Crystal record: Eu2FeSb2 (P63mc)

The starting structure is that of Tm2NiAs2 (P63mc), with Tm replaced by Eu, As replaced by Sb, and Ni replaced by Fe.

Method
VASP relaxed the atoms and the lattice in PBE+U, with PBE PAW potentials (Fe_pv, Sb, Eu), a 520 eV cutoff, Gaussian smearing of 0.1 eV, U = 6 eV on Eu f and 7×7×2 k-points along the computed cell's own vectors. The spins are collinear and spin–orbit coupling is left out, so no moment has an orbital part. An atom's moment is the part within a sphere round it, so the atoms' moments needn't add up to the cell's. In a test, such moments on V to Ni lay typically 0.2 to 0.4 μB from measured ordered moments. In a test, a search of spin orders like the one below ended with antiparallel spins for three in four known antiferromagnets, and with parallel ones for seven in eight ferromagnets.

Computing times, on virtual CPUs of a shared Intel Xeon server
Method | k-points | Work | Runs | Total CPU time
PBE+U (VASP) | 7×7×2 | 1 cell of 10 atoms, relaxed | 11 | 28 h
A total includes any relaxation, mostly from another method's geometry, and further runs for band edges, spin states, other properties or references, whose cells and meshes can differ.

A machine-learned potential finds that the relaxed structure, once disturbed, distorts and gains about 30 meV per atom or more. The PBE+U formation energy is against the pure elements, each relaxed by the same method, and has no fitted corrections. In a test on known compounds, such values lay typically 0.05 eV per atom from measured enthalpies, and over 0.18 in one case of ten. It doesn't show whether the crystal is stable against other compounds.

Structure
The crystal is hexagonal (P63mc). Its 10-atom cell in POSCAR format:
Eu2FeSb2
1.0
4.7808 0 0
-2.3904 4.1403 0
0 0 14.9367
Fe Sb Eu
2 4 4
Direct
0 0 0.2149
0 0 0.7149
0 0 0.0144
0 0 0.5144
0.3333 0.6667 0.25
0.6667 0.3333 0.75
0.6667 0.3333 0.39
0.3333 0.6667 0.89
0.3333 0.6667 0.6144
0.6667 0.3333 0.1144

Spin moments in μB, in the same order of atoms:
PBE+U: 2.92 −2.92 0.05 −0.05 0.06 −0.06 −6.74 6.74 6.67 −6.68

Results
Net spin moment of the 10-atom cell: PBE+U gives 0.00 μB
Formation energy: PBE+U gives −0.515 eV/atom
Volume: PBE+U gives 29.57 Å³ per atom

In PBE+U the state given has antiparallel spins that cancel, and no gap or one of under 0.1 eV. Its spins started with sizes of 3 μB on Fe and 7 μB on Eu. The crystal was first relaxed from a start with the spin of Eu opposed to those of the 3d metals, and two other patterns of signs were then tried at that geometry. The lower lay 16 meV per atom of Eu or Fe below the first state, so it was relaxed in its turn and is the one given. The first had antiparallel spins that don't cancel, with a net moment of 20.94 μB for this cell. An order that wasn't tried may lie lower. The relaxation kept the symmetry of the atoms and their starting spins. Any distortions of under 0.02 Å were then averaged out.